Crystal record: CaGaAsO (P63mc)

This crystal was derived from CaAlAsO (P63mc) by replacing Al by Ga.

How was it computed?
The geometry is from r2SCAN (our DFT code, 500 eV cutoff) under symmetry constraints. Values from the hybrid HSE06 (VASP), PBEsol (our DFT code) and the machine-learned potential SevenNet-0 follow a separate relaxation.

Computing times, on virtual CPUs of a shared AMD EPYC server
Method | k-points | One run
r2SCAN (our DFT code) | 7×7×2 | 35 s on 1 CPU
PBEsol (our DFT code) | 7×7×2 | 21 s on 1 CPU
r2SCAN+D3(BJ)-ATM (our DFT code) | 7×7×2 | 17 s on 1 CPU
MS-PBEl (VASP) | 7×7×2 | not given
HSE06 (VASP) | 5×5×2 | not given
SevenNet-0 | n/a | under 1 s on 1 CPU
One run is the wall time to compute the 8-atom cell from scratch, at fixed geometry with those k-points, plus any analysis of its bands, orbitals and charges, which differs between methods. Semilocal runs correct the energies, forces and stresses of HSE06 (VASP) for a coarse k-mesh, and a single run's time leaves them out.

The HSE06 k-mesh is coarse, which can put its gap about 0.05 eV off.

Where are the atoms?
data_CaGaAsO
_symmetry_space_group_name_H-M 'P63mc'
_symmetry_Int_Tables_number 186
_cell_length_a 3.897
_cell_length_b 3.897
_cell_length_c 11.473
_cell_angle_alpha 90
_cell_angle_beta 90
_cell_angle_gamma 120
loop_
_atom_site_label
_atom_site_fract_x
_atom_site_fract_y
_atom_site_fract_z
O1 0 0 0.0581
Ga1 0 0 0.221
Ca1 0.3333 0.6667 0.0037
As1 0.3333 0.6667 0.3013

Ca has 3 O at 2.33 Å; Ga has 3 As at 2.43 and 1 O at 1.87 Å.

What is known of its stability?
At 0 K, r2SCAN finds no imaginary vibration at the zone centre.

What does the calculation predict?
Property | r2SCAN | HSE06 | PBEsol | SevenNet-0
Band gap (eV) | 2.09 | 2.47 | 1.62 | n/a
Formation energy (eV/atom) | −1.804 | −1.724 | −1.637 | −1.568
Volume per atom (Å³) | 18.86 | 19.05 | 18.59 | 19.72
Mean static permittivity | 13.1 | n/a | 14.5 | n/a
Bulk modulus (GPa) | n/a | n/a | 67 | 47
Harmonic-mean electron mass (m_e) | 0.290 | n/a | n/a | n/a

In r2SCAN the valence edge is mainly As p. MS-PBEl in the program VASP disagrees on the harmonic-mean electron mass, giving 0.123 m_e. LDA in the program VASP disagrees on the harmonic-mean electron mass, giving 0.123 m_e.